Relaxed structures: NbOsSb

In NbOsSb, every Sb atom was replaced by P, As or Bi. Each began in the structure of NbOsSb, and the atoms and the lattice relaxed within its symmetry.

NbOsSb (F-43m), relaxed in PBEsol (VASP):
{"group": "F-43m", "cell": {"a": 6.167}, "sites": [["Nb", "4a", 0, 0, 0], ["Os", "4c", 0.25, 0.25, 0.25], ["Sb", "4b", 0, 0, 0.5]]}

NbOsSb (F-43m), relaxed in LDA (ABINIT):
{"group": "F-43m", "cell": {"a": 6.132}, "sites": [["Nb", "4a", 0, 0, 0], ["Os", "4c", 0.25, 0.25, 0.25], ["Sb", "4b", 0, 0, 0.5]]}

NbOsSb (F-43m), relaxed in MS2 (GPAW):
{"group": "F-43m", "cell": {"a": 6.155}, "sites": [["Nb", "4a", 0, 0, 0], ["Os", "4c", 0.25, 0.25, 0.25], ["Sb", "4b", 0, 0, 0.5]]}

NbOsSb (F-43m), relaxed in HSE12 (VASP):
{"group": "F-43m", "cell": {"a": 6.151}, "sites": [["Nb", "4a", 0, 0, 0], ["Os", "4c", 0.25, 0.25, 0.25], ["Sb", "4b", 0, 0, 0.5]]}

NbOsSb (F-43m), relaxed in HSE06 (VASP):
{"group": "F-43m", "cell": {"a": 6.165}, "sites": [["Nb", "4a", 0, 0, 0], ["Os", "4c", 0.25, 0.25, 0.25], ["Sb", "4b", 0, 0, 0.5]]}

NbOsP (F-43m), relaxed in PBEsol (VASP):
{"group": "F-43m", "cell": {"a": 5.843}, "sites": [["Nb", "4a", 0, 0, 0], ["Os", "4c", 0.25, 0.25, 0.25], ["P", "4b", 0, 0, 0.5]]}

NbOsP (F-43m), relaxed in LDA (ABINIT):
{"group": "F-43m", "cell": {"a": 5.809}, "sites": [["Nb", "4a", 0, 0, 0], ["Os", "4c", 0.25, 0.25, 0.25], ["P", "4b", 0, 0, 0.5]]}

NbOsP (F-43m), relaxed in MS2 (GPAW):
{"group": "F-43m", "cell": {"a": 5.841}, "sites": [["Nb", "4a", 0, 0, 0], ["Os", "4c", 0.25, 0.25, 0.25], ["P", "4b", 0, 0, 0.5]]}

NbOsP (F-43m), relaxed in HSE12 (VASP):
{"group": "F-43m", "cell": {"a": 5.83}, "sites": [["Nb", "4a", 0, 0, 0], ["Os", "4c", 0.25, 0.25, 0.25], ["P", "4b", 0, 0, 0.5]]}

NbOsP (F-43m), relaxed in HSE06 (VASP):
{"group": "F-43m", "cell": {"a": 5.842}, "sites": [["Nb", "4a", 0, 0, 0], ["Os", "4c", 0.25, 0.25, 0.25], ["P", "4b", 0, 0, 0.5]]}

NbOsAs (F-43m), relaxed in PBEsol (VASP):
{"group": "F-43m", "cell": {"a": 5.958}, "sites": [["As", "4b", 0, 0, 0.5], ["Nb", "4a", 0, 0, 0], ["Os", "4c", 0.25, 0.25, 0.25]]}

NbOsAs (F-43m), relaxed in LDA (ABINIT):
{"group": "F-43m", "cell": {"a": 5.921}, "sites": [["As", "4b", 0, 0, 0.5], ["Nb", "4a", 0, 0, 0], ["Os", "4c", 0.25, 0.25, 0.25]]}

NbOsAs (F-43m), relaxed in MS2 (GPAW):
{"group": "F-43m", "cell": {"a": 5.946}, "sites": [["As", "4b", 0, 0, 0.5], ["Nb", "4a", 0, 0, 0], ["Os", "4c", 0.25, 0.25, 0.25]]}

NbOsAs (F-43m), relaxed in HSE12 (VASP):
{"group": "F-43m", "cell": {"a": 5.94}, "sites": [["As", "4b", 0, 0, 0.5], ["Nb", "4a", 0, 0, 0], ["Os", "4c", 0.25, 0.25, 0.25]]}

NbOsAs (F-43m), relaxed in HSE06 (VASP):
{"group": "F-43m", "cell": {"a": 5.954}, "sites": [["As", "4b", 0, 0, 0.5], ["Nb", "4a", 0, 0, 0], ["Os", "4c", 0.25, 0.25, 0.25]]}

NbOsBi (F-43m), relaxed in PBEsol (VASP):
{"group": "F-43m", "cell": {"a": 6.28}, "sites": [["Bi", "4b", 0, 0, 0.5], ["Nb", "4a", 0, 0, 0], ["Os", "4c", 0.25, 0.25, 0.25]]}

NbOsBi (F-43m), relaxed in LDA (ABINIT):
{"group": "F-43m", "cell": {"a": 6.244}, "sites": [["Bi", "4b", 0, 0, 0.5], ["Nb", "4a", 0, 0, 0], ["Os", "4c", 0.25, 0.25, 0.25]]}

NbOsBi (F-43m), relaxed in MS2 (GPAW):
{"group": "F-43m", "cell": {"a": 6.266}, "sites": [["Bi", "4b", 0, 0, 0.5], ["Nb", "4a", 0, 0, 0], ["Os", "4c", 0.25, 0.25, 0.25]]}

NbOsBi (F-43m), relaxed in HSE12 (VASP):
{"group": "F-43m", "cell": {"a": 6.262}, "sites": [["Bi", "4b", 0, 0, 0.5], ["Nb", "4a", 0, 0, 0], ["Os", "4c", 0.25, 0.25, 0.25]]}

NbOsBi (F-43m), relaxed in HSE06 (VASP):
{"group": "F-43m", "cell": {"a": 6.278}, "sites": [["Bi", "4b", 0, 0, 0.5], ["Nb", "4a", 0, 0, 0], ["Os", "4c", 0.25, 0.25, 0.25]]}

NbOsBi (F-43m), held on the lattice of NbOsSb, relaxed in r2SCAN (VASP):
{"group": "F-43m", "cell": {"a": 6.2}, "sites": [["Bi", "4b", 0, 0, 0.5], ["Nb", "4a", 0, 0, 0], ["Os", "4c", 0.25, 0.25, 0.25]]}

NbOsBi (F-43m), held on the lattice of NbOsSb, relaxed in PBEsol (VASP):
{"group": "F-43m", "cell": {"a": 6.167}, "sites": [["Bi", "4b", 0, 0, 0.5], ["Nb", "4a", 0, 0, 0], ["Os", "4c", 0.25, 0.25, 0.25]]}

NbOsBi (F-43m), held on the lattice of NbOsSb, relaxed in LDA (ABINIT):
{"group": "F-43m", "cell": {"a": 6.132}, "sites": [["Bi", "4b", 0, 0, 0.5], ["Nb", "4a", 0, 0, 0], ["Os", "4c", 0.25, 0.25, 0.25]]}

NbOsBi (F-43m), held on the lattice of NbOsSb, relaxed in MS2 (GPAW):
{"group": "F-43m", "cell": {"a": 6.155}, "sites": [["Bi", "4b", 0, 0, 0.5], ["Nb", "4a", 0, 0, 0], ["Os", "4c", 0.25, 0.25, 0.25]]}

NbOsBi (F-43m), held on the lattice of NbOsSb, relaxed in HSE12 (VASP):
{"group": "F-43m", "cell": {"a": 6.151}, "sites": [["Bi", "4b", 0, 0, 0.5], ["Nb", "4a", 0, 0, 0], ["Os", "4c", 0.25, 0.25, 0.25]]}

NbOsBi (F-43m), held on the lattice of NbOsSb, relaxed in HSE06 (VASP):
{"group": "F-43m", "cell": {"a": 6.165}, "sites": [["Bi", "4b", 0, 0, 0.5], ["Nb", "4a", 0, 0, 0], ["Os", "4c", 0.25, 0.25, 0.25]]}
